Relaxed structures: Ba2SnO4

A uniaxial stress strained Ba2SnO4 along [001]. Positive strain is tensile. The atoms and the rest of the lattice relaxed, so that the only stress is the imposed one.

Ba2SnO4 (I4/mmm), -1% uniaxial strain along [001], relaxed in HSE06 (VASP):
{"group": "I4/mmm", "cell": {"a": 4.167, "c": 13.128}, "sites": [["Ba", "4e", 0, 0, 0.3542], ["O", "4c", 0, 0.5, 0], ["O", "4e", 0, 0, 0.1561], ["Sn", "2a", 0, 0, 0]]}

Ba2SnO4 (I4/mmm), -1% uniaxial strain along [001], relaxed in PBEsol (Quantum ESPRESSO):
{"group": "I4/mmm", "cell": {"a": 4.169, "c": 13.095}, "sites": [["Ba", "4e", 0, 0, 0.3543], ["O", "4c", 0, 0.5, 0], ["O", "4e", 0, 0, 0.1572], ["Sn", "2a", 0, 0, 0]]}

Ba2SnO4 (I4/mmm), -1% uniaxial strain along [001], relaxed in r2SCAN (VASP):
{"group": "I4/mmm", "cell": {"a": 4.174, "c": 13.184}, "sites": [["Ba", "4e", 0, 0, 0.3538], ["O", "4c", 0, 0.5, 0], ["O", "4e", 0, 0, 0.1563], ["Sn", "2a", 0, 0, 0]]}

Ba2SnO4 (I4/mmm), -1% uniaxial strain along [001], relaxed in mBEEF (VASP):
{"group": "I4/mmm", "cell": {"a": 4.187, "c": 13.19}, "sites": [["Ba", "4e", 0, 0, 0.3538], ["O", "4c", 0, 0.5, 0], ["O", "4e", 0, 0, 0.1563], ["Sn", "2a", 0, 0, 0]]}

Ba2SnO4 (I4/mmm), -0.5% uniaxial strain along [001], relaxed in HSE06 (VASP):
{"group": "I4/mmm", "cell": {"a": 4.161, "c": 13.195}, "sites": [["Ba", "4e", 0, 0, 0.3541], ["O", "4c", 0, 0.5, 0], ["O", "4e", 0, 0, 0.1558], ["Sn", "2a", 0, 0, 0]]}

Ba2SnO4 (I4/mmm), -0.5% uniaxial strain along [001], relaxed in PBEsol (Quantum ESPRESSO):
{"group": "I4/mmm", "cell": {"a": 4.163, "c": 13.161}, "sites": [["Ba", "4e", 0, 0, 0.3542], ["O", "4c", 0, 0.5, 0], ["O", "4e", 0, 0, 0.1569], ["Sn", "2a", 0, 0, 0]]}

Ba2SnO4 (I4/mmm), -0.5% uniaxial strain along [001], relaxed in r2SCAN (VASP):
{"group": "I4/mmm", "cell": {"a": 4.167, "c": 13.251}, "sites": [["Ba", "4e", 0, 0, 0.3538], ["O", "4c", 0, 0.5, 0], ["O", "4e", 0, 0, 0.1559], ["Sn", "2a", 0, 0, 0]]}

Ba2SnO4 (I4/mmm), -0.5% uniaxial strain along [001], relaxed in mBEEF (VASP):
{"group": "I4/mmm", "cell": {"a": 4.181, "c": 13.257}, "sites": [["Ba", "4e", 0, 0, 0.3538], ["O", "4c", 0, 0.5, 0], ["O", "4e", 0, 0, 0.1559], ["Sn", "2a", 0, 0, 0]]}

Ba2SnO4 (I4/mmm), +0.5% uniaxial strain along [001], relaxed in HSE06 (VASP):
{"group": "I4/mmm", "cell": {"a": 4.149, "c": 13.327}, "sites": [["Ba", "4e", 0, 0, 0.354], ["O", "4c", 0, 0.5, 0], ["O", "4e", 0, 0, 0.155], ["Sn", "2a", 0, 0, 0]]}

Ba2SnO4 (I4/mmm), +0.5% uniaxial strain along [001], relaxed in PBEsol (Quantum ESPRESSO):
{"group": "I4/mmm", "cell": {"a": 4.151, "c": 13.294}, "sites": [["Ba", "4e", 0, 0, 0.3541], ["O", "4c", 0, 0.5, 0], ["O", "4e", 0, 0, 0.1562], ["Sn", "2a", 0, 0, 0]]}

Ba2SnO4 (I4/mmm), +0.5% uniaxial strain along [001], relaxed in r2SCAN (VASP):
{"group": "I4/mmm", "cell": {"a": 4.156, "c": 13.384}, "sites": [["Ba", "4e", 0, 0, 0.3537], ["O", "4c", 0, 0.5, 0], ["O", "4e", 0, 0, 0.1552], ["Sn", "2a", 0, 0, 0]]}

Ba2SnO4 (I4/mmm), +0.5% uniaxial strain along [001], relaxed in mBEEF (VASP):
{"group": "I4/mmm", "cell": {"a": 4.17, "c": 13.39}, "sites": [["Ba", "4e", 0, 0, 0.3539], ["O", "4c", 0, 0.5, 0], ["O", "4e", 0, 0, 0.1551], ["Sn", "2a", 0, 0, 0]]}

Ba2SnO4 (I4/mmm), +1% uniaxial strain along [001], relaxed in HSE06 (VASP):
{"group": "I4/mmm", "cell": {"a": 4.143, "c": 13.393}, "sites": [["Ba", "4e", 0, 0, 0.3541], ["O", "4c", 0, 0.5, 0], ["O", "4e", 0, 0, 0.1547], ["Sn", "2a", 0, 0, 0]]}

Ba2SnO4 (I4/mmm), +1% uniaxial strain along [001], relaxed in PBEsol (Quantum ESPRESSO):
{"group": "I4/mmm", "cell": {"a": 4.145, "c": 13.36}, "sites": [["Ba", "4e", 0, 0, 0.354], ["O", "4c", 0, 0.5, 0], ["O", "4e", 0, 0, 0.1558], ["Sn", "2a", 0, 0, 0]]}

Ba2SnO4 (I4/mmm), +1% uniaxial strain along [001], relaxed in r2SCAN (VASP):
{"group": "I4/mmm", "cell": {"a": 4.15, "c": 13.451}, "sites": [["Ba", "4e", 0, 0, 0.3537], ["O", "4c", 0, 0.5, 0], ["O", "4e", 0, 0, 0.1549], ["Sn", "2a", 0, 0, 0]]}

Ba2SnO4 (I4/mmm), +1% uniaxial strain along [001], relaxed in mBEEF (VASP):
{"group": "I4/mmm", "cell": {"a": 4.165, "c": 13.457}, "sites": [["Ba", "4e", 0, 0, 0.3539], ["O", "4c", 0, 0.5, 0], ["O", "4e", 0, 0, 0.1547], ["Sn", "2a", 0, 0, 0]]}

Ba2SnO4 (I4/mmm), +1% uniaxial strain along [001], other dimensions held, relaxed in HSE06 (VASP):
{"group": "I4/mmm", "cell": {"a": 4.154, "c": 13.393}, "sites": [["Ba", "4e", 0, 0, 0.3543], ["O", "4c", 0, 0.5, 0], ["O", "4e", 0, 0, 0.1546], ["Sn", "2a", 0, 0, 0]]}

Ba2SnO4 (I4/mmm), +1% uniaxial strain along [001], other dimensions held, relaxed in PBEsol (Quantum ESPRESSO):
{"group": "I4/mmm", "cell": {"a": 4.157, "c": 13.36}, "sites": [["Ba", "4e", 0, 0, 0.3542], ["O", "4c", 0, 0.5, 0], ["O", "4e", 0, 0, 0.1557], ["Sn", "2a", 0, 0, 0]]}

Ba2SnO4 (I4/mmm), +1% uniaxial strain along [001], other dimensions held, relaxed in r2SCAN (VASP):
{"group": "I4/mmm", "cell": {"a": 4.161, "c": 13.451}, "sites": [["Ba", "4e", 0, 0, 0.3539], ["O", "4c", 0, 0.5, 0], ["O", "4e", 0, 0, 0.1548], ["Sn", "2a", 0, 0, 0]]}

Ba2SnO4 (I4/mmm), +1% uniaxial strain along [001], other dimensions held, relaxed in mBEEF (VASP):
{"group": "I4/mmm", "cell": {"a": 4.176, "c": 13.457}, "sites": [["Ba", "4e", 0, 0, 0.3541], ["O", "4c", 0, 0.5, 0], ["O", "4e", 0, 0, 0.1546], ["Sn", "2a", 0, 0, 0]]}
